Relaxed structures: PbSnSTe

Hydrostatic pressure was applied to PbSnSTe. The atoms and the lattice relaxed at each pressure.

PbSnSTe (P4/mmm), unstable to distortion according to a learned potential, relaxed in r2SCAN (VASP):
{"group": "P4/mmm", "cell": {"a": 4.416, "c": 6.185}, "sites": [["Pb", "1a", 0, 0, 0], ["S", "1b", 0, 0, 0.5], ["Sn", "1d", 0.5, 0.5, 0.5], ["Te", "1c", 0.5, 0.5, 0]]}

PbSnSTe (P4/mmm), unstable to distortion according to a learned potential, relaxed in PBE (VASP):
{"group": "P4/mmm", "cell": {"a": 4.441, "c": 6.222}, "sites": [["Pb", "1a", 0, 0, 0], ["S", "1b", 0, 0, 0.5], ["Sn", "1d", 0.5, 0.5, 0.5], ["Te", "1c", 0.5, 0.5, 0]]}

PbSnSTe (P4/mmm), unstable to distortion according to a learned potential, relaxed in PW91 (Quantum ESPRESSO):
{"group": "P4/mmm", "cell": {"a": 4.438, "c": 6.219}, "sites": [["Pb", "1a", 0, 0, 0], ["S", "1b", 0, 0, 0.5], ["Sn", "1d", 0.5, 0.5, 0.5], ["Te", "1c", 0.5, 0.5, 0]]}

PbSnSTe (P4/mmm), unstable to distortion according to a learned potential, relaxed in revTPSS (VASP):
{"group": "P4/mmm", "cell": {"a": 4.389, "c": 6.15}, "sites": [["Pb", "1a", 0, 0, 0], ["S", "1b", 0, 0, 0.5], ["Sn", "1d", 0.5, 0.5, 0.5], ["Te", "1c", 0.5, 0.5, 0]]}

PbSnSTe (P4/mmm), unstable to distortion according to a learned potential, relaxed in optB88-vdW (CP2K):
{"group": "P4/mmm", "cell": {"a": 4.479, "c": 6.284}, "sites": [["Pb", "1a", 0, 0, 0], ["S", "1b", 0, 0, 0.5], ["Sn", "1d", 0.5, 0.5, 0.5], ["Te", "1c", 0.5, 0.5, 0]]}

PbSnSTe (P4/mmm), at 1 GPa, relaxed in r2SCAN (VASP):
{"group": "P4/mmm", "cell": {"a": 4.387, "c": 6.146}, "sites": [["Pb", "1a", 0, 0, 0], ["S", "1b", 0, 0, 0.5], ["Sn", "1d", 0.5, 0.5, 0.5], ["Te", "1c", 0.5, 0.5, 0]]}

PbSnSTe (P4/mmm), at 1 GPa, relaxed in PBE (VASP):
{"group": "P4/mmm", "cell": {"a": 4.408, "c": 6.179}, "sites": [["Pb", "1a", 0, 0, 0], ["S", "1b", 0, 0, 0.5], ["Sn", "1d", 0.5, 0.5, 0.5], ["Te", "1c", 0.5, 0.5, 0]]}

PbSnSTe (P4/mmm), at 1 GPa, relaxed in PW91 (Quantum ESPRESSO):
{"group": "P4/mmm", "cell": {"a": 4.406, "c": 6.176}, "sites": [["Pb", "1a", 0, 0, 0], ["S", "1b", 0, 0, 0.5], ["Sn", "1d", 0.5, 0.5, 0.5], ["Te", "1c", 0.5, 0.5, 0]]}

PbSnSTe (P4/mmm), at 1 GPa, relaxed in revTPSS (VASP):
{"group": "P4/mmm", "cell": {"a": 4.359, "c": 6.11}, "sites": [["Pb", "1a", 0, 0, 0], ["S", "1b", 0, 0, 0.5], ["Sn", "1d", 0.5, 0.5, 0.5], ["Te", "1c", 0.5, 0.5, 0]]}

PbSnSTe (P4/mmm), at 1 GPa, relaxed in optB88-vdW (CP2K):
{"group": "P4/mmm", "cell": {"a": 4.446, "c": 6.239}, "sites": [["Pb", "1a", 0, 0, 0], ["S", "1b", 0, 0, 0.5], ["Sn", "1d", 0.5, 0.5, 0.5], ["Te", "1c", 0.5, 0.5, 0]]}

PbSnSTe (P4/mmm), at 2 GPa, relaxed in r2SCAN (VASP):
{"group": "P4/mmm", "cell": {"a": 4.359, "c": 6.109}, "sites": [["Pb", "1a", 0, 0, 0], ["S", "1b", 0, 0, 0.5], ["Sn", "1d", 0.5, 0.5, 0.5], ["Te", "1c", 0.5, 0.5, 0]]}

PbSnSTe (P4/mmm), at 2 GPa, relaxed in PBE (VASP):
{"group": "P4/mmm", "cell": {"a": 4.379, "c": 6.139}, "sites": [["Pb", "1a", 0, 0, 0], ["S", "1b", 0, 0, 0.5], ["Sn", "1d", 0.5, 0.5, 0.5], ["Te", "1c", 0.5, 0.5, 0]]}

PbSnSTe (P4/mmm), at 2 GPa, relaxed in PW91 (Quantum ESPRESSO):
{"group": "P4/mmm", "cell": {"a": 4.377, "c": 6.137}, "sites": [["Pb", "1a", 0, 0, 0], ["S", "1b", 0, 0, 0.5], ["Sn", "1d", 0.5, 0.5, 0.5], ["Te", "1c", 0.5, 0.5, 0]]}

PbSnSTe (P4/mmm), at 2 GPa, relaxed in revTPSS (VASP):
{"group": "P4/mmm", "cell": {"a": 4.332, "c": 6.074}, "sites": [["Pb", "1a", 0, 0, 0], ["S", "1b", 0, 0, 0.5], ["Sn", "1d", 0.5, 0.5, 0.5], ["Te", "1c", 0.5, 0.5, 0]]}

PbSnSTe (P4/mmm), at 2 GPa, relaxed in optB88-vdW (CP2K):
{"group": "P4/mmm", "cell": {"a": 4.415, "c": 6.198}, "sites": [["Pb", "1a", 0, 0, 0], ["S", "1b", 0, 0, 0.5], ["Sn", "1d", 0.5, 0.5, 0.5], ["Te", "1c", 0.5, 0.5, 0]]}

PbSnSTe (P4/mmm), at 3 GPa, relaxed in r2SCAN (VASP):
{"group": "P4/mmm", "cell": {"a": 4.334, "c": 6.076}, "sites": [["Pb", "1a", 0, 0, 0], ["S", "1b", 0, 0, 0.5], ["Sn", "1d", 0.5, 0.5, 0.5], ["Te", "1c", 0.5, 0.5, 0]]}

PbSnSTe (P4/mmm), at 3 GPa, relaxed in PBE (VASP):
{"group": "P4/mmm", "cell": {"a": 4.351, "c": 6.103}, "sites": [["Pb", "1a", 0, 0, 0], ["S", "1b", 0, 0, 0.5], ["Sn", "1d", 0.5, 0.5, 0.5], ["Te", "1c", 0.5, 0.5, 0]]}

PbSnSTe (P4/mmm), at 3 GPa, relaxed in PW91 (Quantum ESPRESSO):
{"group": "P4/mmm", "cell": {"a": 4.35, "c": 6.101}, "sites": [["Pb", "1a", 0, 0, 0], ["S", "1b", 0, 0, 0.5], ["Sn", "1d", 0.5, 0.5, 0.5], ["Te", "1c", 0.5, 0.5, 0]]}

PbSnSTe (P4/mmm), at 3 GPa, relaxed in revTPSS (VASP):
{"group": "P4/mmm", "cell": {"a": 4.307, "c": 6.04}, "sites": [["Pb", "1a", 0, 0, 0], ["S", "1b", 0, 0, 0.5], ["Sn", "1d", 0.5, 0.5, 0.5], ["Te", "1c", 0.5, 0.5, 0]]}

PbSnSTe (P4/mmm), at 3 GPa, relaxed in optB88-vdW (CP2K):
{"group": "P4/mmm", "cell": {"a": 4.388, "c": 6.16}, "sites": [["Pb", "1a", 0, 0, 0], ["S", "1b", 0, 0, 0.5], ["Sn", "1d", 0.5, 0.5, 0.5], ["Te", "1c", 0.5, 0.5, 0]]}
